Relaxed structures: Cd8S3SeTe4

In Cd8S3SeTe4, every Cd atom was replaced by Zn or Hg. Each began in the structure of Cd8S3SeTe4, and the atoms and the lattice relaxed within its symmetry.

Cd8S3SeTe4 (P3m1), relaxed in r2SCAN:
{"group": "P3m1", "cell": {"a": 4.417, "c": 28.951}, "sites": [["Cd", "1a", 0, 0, 0.1154], ["Cd", "1a", 0, 0, 0.3724], ["Cd", "1a", 0, 0, 0.62], ["Cd", "1a", 0, 0, 0.8677], ["Cd", "1b", "1/3", "2/3", 0.0044], ["Cd", "1b", "1/3", "2/3", 0.2521], ["Cd", "1b", "1/3", "2/3", 0.509], ["Cd", "1b", "1/3", "2/3", 0.7567], ["S", "1a", 0, 0, 0.0277], ["S", "1a", 0, 0, 0.5322], ["S", "1a", 0, 0, 0.7799], ["Se", "1a", 0, 0, 0.2808], ["Te", "1b", "1/3", "2/3", 0.1541], ["Te", "1b", "1/3", "2/3", 0.4108], ["Te", "1b", "1/3", "2/3", 0.6586], ["Te", "1b", "1/3", "2/3", 0.9063]]}

Cd8S3SeTe4 (P3m1), relaxed in PBEsol:
{"group": "P3m1", "cell": {"a": 4.372, "c": 28.689}, "sites": [["Cd", "1a", 0, 0, 0.1153], ["Cd", "1a", 0, 0, 0.3724], ["Cd", "1a", 0, 0, 0.6199], ["Cd", "1a", 0, 0, 0.8676], ["Cd", "1b", "1/3", "2/3", 0.0044], ["Cd", "1b", "1/3", "2/3", 0.252], ["Cd", "1b", "1/3", "2/3", 0.5091], ["Cd", "1b", "1/3", "2/3", 0.7568], ["S", "1a", 0, 0, 0.0275], ["S", "1a", 0, 0, 0.5322], ["S", "1a", 0, 0, 0.7798], ["Se", "1a", 0, 0, 0.2808], ["Te", "1b", "1/3", "2/3", 0.1541], ["Te", "1b", "1/3", "2/3", 0.411], ["Te", "1b", "1/3", "2/3", 0.6587], ["Te", "1b", "1/3", "2/3", 0.9064]]}

Zn8S3SeTe4 (P3m1), relaxed in PBEsol:
{"group": "P3m1", "cell": {"a": 4.062, "c": 26.716}, "sites": [["S", "1a", 0, 0, 0.0284], ["S", "1a", 0, 0, 0.5329], ["S", "1a", 0, 0, 0.7806], ["Se", "1a", 0, 0, 0.2811], ["Te", "1b", "1/3", "2/3", 0.1539], ["Te", "1b", "1/3", "2/3", 0.4106], ["Te", "1b", "1/3", "2/3", 0.6584], ["Te", "1b", "1/3", "2/3", 0.9061], ["Zn", "1a", 0, 0, 0.115], ["Zn", "1a", 0, 0, 0.3721], ["Zn", "1a", 0, 0, 0.6195], ["Zn", "1a", 0, 0, 0.8672], ["Zn", "1b", "1/3", "2/3", 0.0045], ["Zn", "1b", "1/3", "2/3", 0.2521], ["Zn", "1b", "1/3", "2/3", 0.509], ["Zn", "1b", "1/3", "2/3", 0.7568]]}

Hg8S3SeTe4 (P3m1), relaxed in r2SCAN:
{"group": "P3m1", "cell": {"a": 4.441, "c": 29.18}, "sites": [["Hg", "1a", 0, 0, 0.1159], ["Hg", "1a", 0, 0, 0.3725], ["Hg", "1a", 0, 0, 0.6202], ["Hg", "1a", 0, 0, 0.868], ["Hg", "1b", "1/3", "2/3", 0.0036], ["Hg", "1b", "1/3", "2/3", 0.2514], ["Hg", "1b", "1/3", "2/3", 0.508], ["Hg", "1b", "1/3", "2/3", 0.7558], ["S", "1a", 0, 0, 0.0283], ["S", "1a", 0, 0, 0.5326], ["S", "1a", 0, 0, 0.7804], ["Se", "1a", 0, 0, 0.2813], ["Te", "1b", "1/3", "2/3", 0.1543], ["Te", "1b", "1/3", "2/3", 0.4107], ["Te", "1b", "1/3", "2/3", 0.6585], ["Te", "1b", "1/3", "2/3", 0.9064]]}

Hg8S3SeTe4 (P3m1), relaxed in PBEsol:
{"group": "P3m1", "cell": {"a": 4.398, "c": 28.922}, "sites": [["Hg", "1a", 0, 0, 0.1155], ["Hg", "1a", 0, 0, 0.3725], ["Hg", "1a", 0, 0, 0.6199], ["Hg", "1a", 0, 0, 0.8679], ["Hg", "1b", "1/3", "2/3", 0.004], ["Hg", "1b", "1/3", "2/3", 0.2514], ["Hg", "1b", "1/3", "2/3", 0.5085], ["Hg", "1b", "1/3", "2/3", 0.756], ["S", "1a", 0, 0, 0.0279], ["S", "1a", 0, 0, 0.5323], ["S", "1a", 0, 0, 0.7803], ["Se", "1a", 0, 0, 0.2813], ["Te", "1b", "1/3", "2/3", 0.1543], ["Te", "1b", "1/3", "2/3", 0.4109], ["Te", "1b", "1/3", "2/3", 0.6586], ["Te", "1b", "1/3", "2/3", 0.9065]]}

Hg8S3SeTe4 (P3m1), held on the lattice of Cd8S3SeTe4, relaxed in r2SCAN:
{"group": "P3m1", "cell": {"a": 4.417, "c": 28.951}, "sites": [["Hg", "1a", 0, 0, 0.1158], ["Hg", "1a", 0, 0, 0.3725], ["Hg", "1a", 0, 0, 0.6202], ["Hg", "1a", 0, 0, 0.868], ["Hg", "1b", "1/3", "2/3", 0.0038], ["Hg", "1b", "1/3", "2/3", 0.2515], ["Hg", "1b", "1/3", "2/3", 0.5083], ["Hg", "1b", "1/3", "2/3", 0.7561], ["S", "1a", 0, 0, 0.028], ["S", "1a", 0, 0, 0.5324], ["S", "1a", 0, 0, 0.7802], ["Se", "1a", 0, 0, 0.2812], ["Te", "1b", "1/3", "2/3", 0.1543], ["Te", "1b", "1/3", "2/3", 0.4108], ["Te", "1b", "1/3", "2/3", 0.6586], ["Te", "1b", "1/3", "2/3", 0.9064]]}

Hg8S3SeTe4 (P3m1), held on the lattice of Cd8S3SeTe4, relaxed in PBEsol:
{"group": "P3m1", "cell": {"a": 4.372, "c": 28.689}, "sites": [["Hg", "1a", 0, 0, 0.1154], ["Hg", "1a", 0, 0, 0.3726], ["Hg", "1a", 0, 0, 0.6199], ["Hg", "1a", 0, 0, 0.8679], ["Hg", "1b", "1/3", "2/3", 0.0042], ["Hg", "1b", "1/3", "2/3", 0.2515], ["Hg", "1b", "1/3", "2/3", 0.5088], ["Hg", "1b", "1/3", "2/3", 0.7563], ["S", "1a", 0, 0, 0.0276], ["S", "1a", 0, 0, 0.532], ["S", "1a", 0, 0, 0.7801], ["Se", "1a", 0, 0, 0.2812], ["Te", "1b", "1/3", "2/3", 0.1543], ["Te", "1b", "1/3", "2/3", 0.411], ["Te", "1b", "1/3", "2/3", 0.6587], ["Te", "1b", "1/3", "2/3", 0.9065]]}
